Relaxed structures: ZrO2

One point defect at a time was put into ZrO2: O vacancy (site 2 of 4); O vacancy (site 4 of 4); Zr vacancy (site 2 of 2). The perfect cell has 36 atoms. Its lattice was held, and the atoms relaxed.

ZrO2 (C2/m), relaxed in PBEsol (VASP):
{"group": "C2/m", "cell": {"a": 13.223, "b": 3.976, "c": 7.03, "beta": 107.12}, "sites": [["O", "4i", 0.0588, 0, 0.878], ["O", "4i", 0.1296, 0, 0.504], ["O", "4i", 0.1442, 0.5, 0.2096], ["O", "4i", 0.2399, 0.5, 0.8548], ["Zr", "4i", 0.1013, 0, 0.2107], ["Zr", "4i", 0.1929, 0, 0.7881]]}

A neutral O vacancy (site 2 of 4) in ZrO2 (C2/m), 36-atom cell, relaxed in PBEsol (VASP):
35
Lattice="-2.0691 -3.976 6.7182 4.5426 1.988 6.7182 -6.6117 5.964 0.0001" pbc="T T T"
O -5.139 3.969 1.424
Zr -2.999 3.968 1.43
Zr -5.697 5.964 1.405
O -2.759 -0.008 3.346
O -2.741 3.968 3.338
O 0.662 -0.002 3.378
Zr -2.98 0.006 5.323
Zr 0.916 0.01 5.285
Zr -5.69 1.976 5.283
O -3.555 1.987 5.294
Zr -2.977 3.97 5.309
O -3.545 5.96 5.316
O 1.408 1.993 5.701
O -5.222 3.977 5.73
O -5.213 -0.006 5.771
O -1.04 0.026 5.908
O -7.643 1.991 5.885
O -1.036 3.95 5.901
O -3.096 0.061 7.55
O 3.527 1.983 7.515
O -3.099 3.92 7.535
O 1.059 0.025 7.706
O -5.547 1.988 7.687
O 1.056 3.95 7.716
O -0.597 -1.98 8.141
Zr -1.161 0.004 8.127
Zr -5.068 3.984 8.139
Zr -1.165 3.974 8.123
Zr 1.573 1.988 8.164
O -4.813 3.992 10.046
O -1.362 0.129 10.09
O -1.373 3.845 10.083
Zr 1.569 -1.988 12.02
Zr -1.148 0.002 12.005
O 1.001 0.005 12.054

A neutral O vacancy (site 4 of 4) in ZrO2 (C2/m), 36-atom cell, relaxed in PBEsol (VASP):
35
Lattice="-2.0691 -3.976 6.7182 4.5426 1.988 6.7182 -6.6117 5.964 0.0001" pbc="T T T"
O -5.108 4.002 1.392
Zr -5.721 5.964 1.438
O -2.732 -0.006 3.327
O -2.757 4.066 3.325
O 0.67 -0.015 3.407
Zr -2.969 0.005 5.299
Zr 0.923 -0.008 5.314
Zr -5.699 1.99 5.276
O -3.543 1.992 5.253
Zr -2.974 3.977 5.301
O -3.547 5.959 5.365
O 1.392 1.99 5.741
O -5.204 0.016 5.754
O -5.21 3.957 5.768
O -1.04 -0.018 5.905
O -7.644 1.988 5.9
O -1.039 3.993 5.89
O -3.095 0.043 7.536
O 3.497 1.994 7.525
O -3.097 3.926 7.534
O 1.061 -0.007 7.7
O 1.065 3.983 7.69
O -0.569 -2.013 8.125
Zr -5.051 0.014 8.138
Zr -1.156 -0.007 8.135
O -0.6 1.989 8.132
Zr 1.55 1.988 8.138
Zr -5.05 3.962 8.145
Zr -1.156 3.984 8.122
O -1.389 -0.014 10.105
O -4.83 3.892 10.051
O -1.43 4.009 10.081
Zr 1.575 -1.995 12.03
Zr -1.144 0.004 12.017
O 1.005 0.001 12.021
